Relaxed structures: Ti3Sn2Sb2

Films of Ti3Sn2Sb2 with (001) faces were cut to different thicknesses. Each has the bulk's composition, and bare surfaces. Indices refer to the conventional cell of the ordered crystal (C2/m). The in-plane lattice was held at the bulk's, and all atoms relaxed.

The (001) surface of Ti3Sn2Sb2 (C2/m), 5.4 Å film, relaxed in PBEsol (VASP):
7
Lattice="4.2145 0 0 -2.1073 6.7768 0 0 0 16.6553" pbc="T T F"
Sb 0 0.668 6.536
Sn 0 4.052 7.174
Ti 2.107 2.236 7.343
Ti 2.107 5.351 8.328
Ti 0 1.689 9.312
Sn 0 6.649 9.481
Sb 2.107 3.257 10.12

The (001) surface of Ti3Sn2Sb2 (C2/m), 10.7 Å film, relaxed in PBEsol (VASP):
14
Lattice="4.2145 0 0 -2.1073 6.7768 0 0 0 22.0136" pbc="T T F"
Sb 2.107 6.627 6.266
Sn 0 2.841 7.245
Ti 2.107 0.941 7.586
Ti 2.107 4.538 7.986
Ti 0 0.482 9.444
Sn 0 5.33 9.636
Sb 2.107 2.461 9.894
Sb 0 0.038 12.12
Sn 0 3.945 12.378
Ti 2.107 2.017 12.57
Ti 2.107 4.738 14.028
Ti 0 1.558 14.427
Sn 0 6.435 14.769
Sb 2.107 2.649 15.748

The (001) surface of Ti3Sn2Sb2 (C2/m), 16.1 Å film, relaxed in PBEsol (VASP):
21
Lattice="4.2145 0 0 -2.1073 6.7768 0 0 0 27.3719" pbc="T T F"
Ti 2.107 2.648 6.804
Sn 0 4.489 6.762
Sb 0 0.885 7.096
Ti 2.107 5.286 8.298
Sb 2.107 2.741 9.433
Ti 0 0.854 10.052
Sn 0 5.775 10.06
Ti 2.107 1.579 11.907
Sn 0 3.439 11.942
Sb 2.107 6.481 12.639
Ti 2.107 3.925 13.686
Sb 2.107 1.369 14.733
Sn 0 4.411 15.43
Ti 2.107 6.271 15.465
Ti 2.107 0.218 17.32
Sn 0 2.074 17.311
Sb 2.107 5.109 17.939
Ti 2.107 2.563 19.074
Sb 2.107 0.188 20.276
Sn 0 3.36 20.61
Ti 2.107 5.201 20.568
